Relaxed structures: InGa4AlSb6

One point defect at a time was put into InGa4AlSb6: Sb vacancy (next to 4 Ga); In interstitial. The perfect cell has 24 atoms. Its lattice was held, and the atoms relaxed.

A neutral Sb vacancy (next to 4 Ga) in InGa4AlSb6 (P2), 24-atom cell, spin-polarized, relaxed in r2SCAN:
23
Lattice="6.2096 0.0014 6.2078 -6.2096 -0.0014 6.2078 3.1027 -9.3182 0" pbc="T T T"
Al 0 0 0.01
Sb 1.586 -7.618 1.431
Sb 1.517 -1.7 1.431
In 6.02 -9.248 3.093
In -2.918 -0.07 3.093
Ga 2.594 -5.732 3.183
Ga 0.509 -3.586 3.183
Sb 4.353 -7.505 4.583
Sb -1.25 -1.813 4.583
Sb -1.568 -7.748 4.655
Sb 4.671 -1.57 4.655
Ga 6.122 -6.234 6.092
Ga -3.019 -3.085 6.092
Al 0 0 6.111
Ga -0.281 -6.386 6.499
Ga 3.384 -2.932 6.499
Sb 1.615 -7.732 7.719
Sb 1.488 -1.586 7.719
Sb 4.765 -4.717 7.822
Sb -1.662 -4.601 7.822
Ga 3.101 -6.173 9.306
Ga 0.002 -3.145 9.306
Sb 1.551 -4.659 10.844

A neutral Sb vacancy (next to 4 Ga) in InGa4AlSb6 (P2), 24-atom cell, spin-polarized, relaxed in PBEsol:
23
Lattice="6.1791 0.0006 6.1811 -6.1791 -0.0006 6.1811 3.0886 -9.2857 0" pbc="T T T"
Al 0 0 0.008
Sb 1.584 -7.577 1.421
Sb 1.505 -1.709 1.421
In 5.966 -9.202 3.07
In -2.877 -0.083 3.07
Ga 2.551 -5.69 3.183
Ga 0.537 -3.596 3.183
Sb 4.305 -7.455 4.548
Sb -1.216 -1.831 4.548
Sb -1.545 -7.735 4.623
Sb 4.634 -1.551 4.623
Ga 6.08 -6.211 6.061
Ga -2.991 -3.074 6.061
Al 0 0 6.076
Ga -0.283 -6.369 6.475
Ga 3.371 -2.917 6.475
Sb 1.611 -7.71 7.691
Sb 1.478 -1.575 7.691
Sb 4.752 -4.699 7.804
Sb -1.664 -4.587 7.804
Ga 3.088 -6.156 9.273
Ga 0 -3.13 9.273
Sb 1.544 -4.643 10.807

A neutral In interstitial in InGa4AlSb6 (P2), 24-atom cell, relaxed in r2SCAN:
25
Lattice="6.2096 0.0014 6.2078 -6.2096 -0.0014 6.2078 3.1027 -9.3182 0" pbc="T T T"
Sb 1.611 -7.544 1.524
Sb 1.45 -1.507 1.491
In 6.162 -9.255 3.122
In 0.03 -9.172 3.096
Ga 3.037 -6.02 3.109
Ga -0.004 -3.046 3.081
Sb 1.537 -4.508 4.64
Sb -1.591 -7.622 4.721
Sb -1.497 -1.529 4.652
Sb 4.528 -7.559 4.755
Sb 4.639 -1.422 4.845
Ga 0.013 -6.069 6.141
Al 3.103 -9.302 6.153
Ga 3.115 -3.075 6.217
Ga -3.114 -2.906 6.197
Al -3.114 -9.15 6.253
Ga 6.207 -6.051 6.279
Sb 1.604 -1.435 7.618
Sb 1.652 -7.65 7.654
Sb -1.642 -4.529 7.679
Sb 4.648 -4.55 7.79
Ga 0.009 -6.093 9.289
Ga 3.181 -6.122 9.31
In 0.008 -2.899 9.332
Sb 1.656 -4.568 10.936

A neutral In interstitial in InGa4AlSb6 (P2), 24-atom cell, relaxed in PBEsol:
25
Lattice="6.1791 0.0006 6.1811 -6.1791 -0.0006 6.1811 3.0886 -9.2857 0" pbc="T T T"
Sb 1.61 -7.505 1.51
Sb 1.441 -1.502 1.497
In 6.128 -9.211 3.119
In 0.028 -9.119 3.074
Ga 3.036 -5.991 3.094
Ga 0 -3.057 3.066
Sb 1.535 -4.5 4.637
Sb -1.495 -1.525 4.604
Sb -1.582 -7.591 4.706
Sb 4.495 -7.536 4.746
Sb 4.617 -1.419 4.821
Ga 0.01 -6.048 6.131
Al -0.004 -0.009 6.124
Al -3.098 -9.121 6.227
Ga 6.178 -6.03 6.235
Ga 3.109 -3.067 6.192
Ga -3.098 -2.868 6.169
Sb 1.643 -7.638 7.615
Sb -1.637 -4.498 7.635
Sb 1.607 -1.436 7.589
Sb 4.625 -4.549 7.753
Ga 0.005 -6.067 9.253
Ga 3.148 -6.107 9.268
In 0.011 -2.896 9.292
Sb 1.658 -4.543 10.899
